Relaxed structures: Mo2S3Te

Sheets with different numbers of (100) layers were taken from layered Mo2S3Te, stacked as in the bulk. Indices refer to the conventional cell of the ordered crystal (Cm). On the hexagonal axes of the simpler crystal in which S and Te aren't told apart, (100) is of the type {0001}. Each sheet stands free in vacuum, and its atoms and in-plane lattice relaxed.

Mo2S3Te (Cm), relaxed in r2SCAN+D3(BJ) (VASP):
{"group": "Cm", "cell": {"a": 26.561, "b": 3.257, "c": 5.608, "beta": 101.7}, "sites": [["Mo", "2a", 0.1276, 0, 0.4679], ["Mo", "2a", 0.1276, 0.5, 0.9564], ["Mo", "2a", 0.3778, 0.5, 0.5496], ["Mo", "2a", 0.3782, 0, 0.0368], ["S", "2a", 0.0688, 0, 0.7393], ["S", "2a", 0.1846, 0.5, 0.3505], ["S", "2a", 0.187, 0, 0.853], ["S", "2a", 0.319, 0, 0.6536], ["S", "2a", 0.4347, 0.5, 0.2663], ["S", "2a", 0.4376, 0, 0.764], ["Te", "2a", 0.0533, 0.5, 0.2234], ["Te", "2a", 0.3039, 0.5, 0.1391]]}

A sheet of Mo2S3Te (Cm), 1 layer, relaxed in r2SCAN+D3(BJ) (VASP):
6
Lattice="3.2596 0.0002 0 -0.0003 5.611 0 0 0 16.4956" pbc="T T F"
Te 1.629 4.651 6.507
S 3.259 1.843 6.918
Mo 1.629 0.939 8.439
Mo 3.259 3.679 8.442
S 1.629 4.65 9.924
S 3.259 1.834 9.992

A sheet of Mo2S3Te (Cm), 2 layers, relaxed in r2SCAN+D3(BJ) (VASP):
12
Lattice="3.258 0.0002 0 -0.0003 5.6091 0 0 0 22.8469" pbc="T T F"
Te 1.628 4.642 6.389
S 3.257 1.831 6.801
Mo 1.628 0.929 8.324
Mo 3.257 3.67 8.322
S 1.628 4.634 9.809
S 3.257 1.83 9.872
Te 1.628 0.874 12.977
S 3.257 3.681 13.37
Mo 3.257 1.848 14.904
Mo 1.628 4.582 14.898
S 1.628 0.873 16.385
S 3.257 3.692 16.451
